Relaxed structures: KAlS2

One point defect at a time was put into KAlS2: S vacancy (4-fold site); K vacancy; K interstitial. The perfect cell has 32 atoms. Its lattice was held, and the atoms relaxed.

KAlS2 (C2), relaxed in r2SCAN+rVV10:
{"group": "C2", "cell": {"a": 12.029, "b": 6.845, "c": 5.81, "beta": 101.2}, "sites": [["Al", "2a", 0, 0.5911, 0], ["Al", "2b", 0, 0.5934, 0.5], ["K", "4c", 0.1735, 0.9863, 0.2908], ["S", "4c", 0.1005, 0.7766, 0.7904], ["S", "4c", 0.1087, 0.4277, 0.2955]]}

A neutral S vacancy (4-fold site) in KAlS2 (C2), 32-atom cell, relaxed in r2SCAN:
31
Lattice="1.3277 7.0444 -5.6768 -1.3277 7.0444 5.6768 12.1156 0 0.0829" pbc="T T T"
K 3.05 6.935 -3.962
Al 6.785 7.545 -2.959
Al 12.65 4.275 -2.762
K 4.348 10.318 -1.771
K 4.306 3.349 -1.662
S 10.876 3.461 -1.66
S 5.354 6.34 -1.666
S 11.058 10.239 -1.687
K 10.453 7.139 -1.472
S 1.566 5.361 -1.152
S 7.574 8.854 -1.23
S 1.634 12.252 -1.052
S 7.547 1.761 -0.919
Al 6.174 7.589 0.036
Al 12.054 4.281 0.088
Al 12.051 11.191 0.088
Al 6.026 0.488 0.216
S 4.388 1.832 1.159
S 4.659 8.816 1.237
S 10.692 12.648 1.197
K 7.625 11.001 1.321
S 10.854 5.708 1.362
S 0.66 2.888 1.616
K 1.836 6.96 1.707
S 0.571 9.907 1.743
K 7.467 3.521 1.751
S 7.151 6.587 1.8
Al 11.437 4.201 2.936
Al 5.528 7.601 2.979
K 9.348 7.31 4.041
S 4.045 6.295 4.084

A neutral S vacancy (4-fold site) in KAlS2 (C2), 32-atom cell, relaxed in PBEsol:
31
Lattice="1.3161 7.0233 -5.6656 -1.3161 7.0233 5.6656 11.9433 0 0.0673" pbc="T T T"
K 2.995 6.898 -3.968
Al 6.686 7.502 -2.945
Al 12.45 4.265 -2.789
K 4.289 10.262 -1.774
K 4.226 3.329 -1.652
S 10.655 3.505 -1.671
S 10.877 10.194 -1.734
S 5.254 6.309 -1.641
K 10.29 7.13 -1.443
S 1.579 5.348 -1.181
S 7.472 8.846 -1.235
S 1.659 12.167 -1.036
S 7.461 1.76 -0.894
Al 6.092 7.571 0.048
Al 11.89 4.289 0.062
Al 11.871 11.125 0.056
Al 5.943 0.465 0.219
S 10.526 12.615 1.145
S 4.294 1.806 1.153
S 4.584 8.799 1.256
K 7.513 11.039 1.258
S 10.746 5.741 1.362
S 0.667 2.864 1.581
K 1.854 6.937 1.666
S 0.519 9.824 1.736
K 7.278 3.52 1.759
S 7.104 6.575 1.8
Al -0.655 4.181 2.838
Al 5.47 7.576 2.986
K 9.249 7.351 4.024
S 3.998 6.236 4.076

A neutral S vacancy (4-fold site) in KAlS2 (C2), 32-atom cell, relaxed in r2SCAN+rVV10:
31
Lattice="1.2433 6.8451 -5.6749 -1.2433 6.8451 5.6749 12.0264 0 0.2423" pbc="T T T"
S 11.838 5.493 -4.284
K 3.024 6.681 -3.923
Al 6.706 7.326 -2.884
Al 12.526 4.155 -2.597
K 4.254 9.987 -1.69
K 4.211 3.181 -1.602
S 5.282 6.131 -1.577
S 10.775 3.325 -1.478
S 10.921 9.973 -1.508
K 10.343 6.9 -1.359
S 1.549 5.247 -1.161
S 7.512 8.647 -1.178
S 1.592 11.994 -1.08
S 7.493 1.75 -0.868
Al 6.131 7.386 0.1
Al 11.953 10.909 0.248
Al 5.988 0.47 0.281
Al 11.968 4.153 0.251
S 4.379 1.818 1.253
S 4.628 8.619 1.312
S 10.76 5.581 1.509
K 7.563 10.608 1.525
S 0.703 2.796 1.628
K 1.872 6.706 1.728
S 0.635 9.633 1.717
K 7.528 3.403 1.822
S 7.156 6.428 1.855
Al 5.522 7.403 3.039
Al 11.383 4.105 3.093
S 4.032 6.121 4.144
K 9.29 7.026 4.184

A neutral K vacancy in KAlS2 (C2), 32-atom cell, relaxed in r2SCAN:
31
Lattice="1.3277 7.0444 -5.6768 -1.3277 7.0444 5.6768 12.1156 0 0.0829" pbc="T T T"
S 8.194 6.524 -3.86
Al 0.669 4.156 -2.826
Al 6.662 7.78 -2.805
K 4.419 3.645 -1.764
S 11.143 3.055 -1.672
S 5.057 6.728 -1.664
K 10.549 6.993 -1.652
K 4.26 10.39 -1.688
S 11.15 10.088 -1.597
S 1.524 12.38 -1.178
S 7.647 1.833 -1.065
S 1.492 5.321 -1.081
S 7.546 9.009 -1.118
Al 6.068 7.746 0.046
Al 0.027 11.2 0.022
Al 6.081 0.637 0.054
Al 12.072 4.081 0.099
S 4.7 2.051 1.15
S 10.629 5.413 1.242
S 10.62 12.436 1.242
S 4.635 9.013 1.276
K 7.737 10.568 1.647
S 0.739 2.827 1.692
K 7.711 3.516 1.708
S 6.999 6.569 1.722
K 1.672 6.945 1.733
S 0.824 9.96 1.717
Al 11.422 4.108 2.918
Al 5.457 7.683 2.907
S 3.914 6.492 4.014
K 9.262 7.023 4.119

A neutral K vacancy in KAlS2 (C2), 32-atom cell, relaxed in PBEsol:
31
Lattice="1.3161 7.0233 -5.6656 -1.3161 7.0233 5.6656 11.9433 0 0.0673" pbc="T T T"
S 8.092 6.486 -3.862
Al 0.663 4.137 -2.823
Al 6.567 7.753 -2.801
K 4.374 3.643 -1.761
S 10.958 3.035 -1.688
S 4.949 6.712 -1.66
K 10.411 6.972 -1.664
K 4.212 10.365 -1.683
S 10.97 10.046 -1.61
S 1.523 12.352 -1.183
S 7.561 1.833 -1.064
S 1.486 5.314 -1.082
S 7.474 8.975 -1.118
Al 5.987 7.719 0.045
Al 0.03 11.163 0.019
Al 5.988 0.638 0.05
Al 11.897 4.063 0.081
S 4.622 2.066 1.152
S 10.455 5.404 1.221
S 10.446 12.401 1.22
S 4.562 9.006 1.269
K 7.625 10.54 1.61
S 0.745 2.8 1.684
K 7.597 3.51 1.681
S 6.918 6.536 1.721
K 1.622 6.927 1.716
S 0.843 9.924 1.713
Al 11.256 4.091 2.893
Al 5.374 7.661 2.898
S 3.815 6.477 3.999
K 9.138 7.005 4.111

A neutral K vacancy in KAlS2 (C2), 32-atom cell, relaxed in r2SCAN+rVV10:
31
Lattice="1.2433 6.8451 -5.6749 -1.2433 6.8451 5.6749 12.0264 0 0.2423" pbc="T T T"
S 8.101 6.321 -3.805
Al 0.617 4.073 -2.819
Al 6.566 7.558 -2.74
K 4.314 3.467 -1.705
S 4.974 6.513 -1.579
K 4.155 10.038 -1.614
S 11.001 3.005 -1.475
K 10.327 6.751 -1.465
S 11.047 9.8 -1.423
S 1.522 12.082 -1.163
S 1.477 5.246 -1.105
S 7.476 8.791 -1.069
S 7.572 1.823 -1.017
Al 0.031 10.899 0.034
Al 6.028 0.616 0.121
Al 6.02 7.522 0.111
Al 12.001 4.004 0.27
S 4.659 2.029 1.229
S 10.586 5.335 1.446
S 4.597 8.781 1.356
S 10.54 12.14 1.41
S 0.809 2.757 1.681
K 1.781 6.697 1.735
S 0.826 9.649 1.719
K 7.751 3.347 1.808
S 7.002 6.371 1.772
K 7.76 10.197 1.753
Al -0.621 4.013 2.853
Al 5.457 7.458 2.972
S 3.93 6.268 4.093
K 9.195 6.787 4.234

A neutral K interstitial in KAlS2 (C2), 32-atom cell, spin-polarized, relaxed in r2SCAN:
33
Lattice="1.3277 7.0444 -5.6768 -1.3277 7.0444 5.6768 12.1156 0 0.0829" pbc="T T T"
S 8.011 6.014 -4.226
K 1.997 7.742 -3.57
Al 6.832 7.524 -3.034
Al 12.685 4.226 -2.487
S 4.852 6.772 -2.241
K 5.617 10.736 -2.216
K 10.421 7.123 -2.14
S 12.076 9.714 -1.285
S 11.349 2.977 -1.174
S 1.054 5.863 -1.083
S 7.686 8.332 -1.107
S 1.322 12.79 -0.72
K 3.748 4.202 -0.582
Al 5.795 7.389 -0.29
Al 6.24 0.468 -0.204
Al -0.038 4.43 0.302
Al 0.166 11.148 0.336
K 8.335 3.497 0.767
S 4.591 8.866 0.908
K 3.731 11.861 0.986
S 5.312 2.066 1.064
S 6.042 5.789 1.271
S 10.378 12.002 1.302
S 10.587 5.505 1.691
K 1.34 7.398 1.709
K 7.89 10.051 1.719
S 1.412 3.77 1.923
S 1.145 10.423 2.252
Al 5.142 7.416 2.556
Al -0.376 4.35 3.202
S 3.517 6.668 3.919
S 6.502 8.336 4.108
K 9.214 6.903 4.421

A neutral K interstitial in KAlS2 (C2), 32-atom cell, spin-polarized, relaxed in PBEsol:
33
Lattice="1.3161 7.0233 -5.6656 -1.3161 7.0233 5.6656 11.9433 0 0.0673" pbc="T T T"
S 7.951 6.046 -4.093
K 1.931 7.659 -3.625
Al 6.725 7.551 -2.941
Al 12.535 4.199 -2.607
S 4.735 6.799 -2.17
K 5.54 10.765 -2.218
K 10.183 6.905 -1.725
S 11.621 9.753 -1.533
S 11.195 2.929 -1.298
S 1.164 5.784 -1.149
S 7.557 8.428 -1.032
S 1.309 12.697 -0.843
K 3.819 4.115 -0.706
Al 5.699 7.41 -0.21
Al 6.182 0.478 -0.117
Al 0.026 4.355 0.199
Al 0.064 11.096 0.192
K 8.208 3.411 1.045
S 4.501 8.869 1.023
K 3.676 11.886 0.998
S 5.24 2.101 1.121
S 10.224 12.124 1.241
S 6.016 5.799 1.346
S 10.473 5.534 1.496
K 1.414 7.295 1.695
K 7.738 10.116 1.748
S 1.407 3.66 1.858
S 1.113 10.316 2.062
Al 5.105 7.416 2.651
Al -0.405 4.318 3.056
S 3.459 6.661 4.002
K 9.078 6.81 4.15
S 6.458 8.367 4.207

A neutral K interstitial in KAlS2 (C2), 32-atom cell, spin-polarized, relaxed in r2SCAN+rVV10:
33
Lattice="1.2433 6.8451 -5.6749 -1.2433 6.8451 5.6749 12.0264 0 0.2423" pbc="T T T"
S 7.935 5.806 -4.172
K 1.908 7.477 -3.622
Al 6.774 7.298 -2.942
Al 12.584 4.089 -2.31
S 4.775 6.589 -2.154
K 5.437 10.398 -2.086
K 10.308 6.858 -1.953
S 1.069 5.715 -1.073
S 11.932 9.415 -1.116
S 11.249 2.843 -0.999
S 7.631 8.1 -1.019
S 1.305 12.482 -0.745
K 3.723 3.99 -0.583
Al 5.731 7.176 -0.203
Al 6.205 0.478 -0.12
Al -0.033 4.292 0.309
Al 0.189 10.834 0.339
K 8.301 3.422 0.871
S 4.536 8.67 0.977
K 3.705 11.628 0.999
S 5.311 2.054 1.184
S 5.981 5.6 1.372
S 10.34 11.704 1.502
K 1.414 7.141 1.723
K 7.926 9.705 1.767
S 1.443 3.66 1.919
S 10.524 5.408 1.851
S 1.212 10.125 2.235
Al 5.112 7.25 2.639
Al -0.349 4.234 3.192
S 3.5 6.541 4.031
S 6.506 8.171 4.159
K 9.124 6.625 4.552
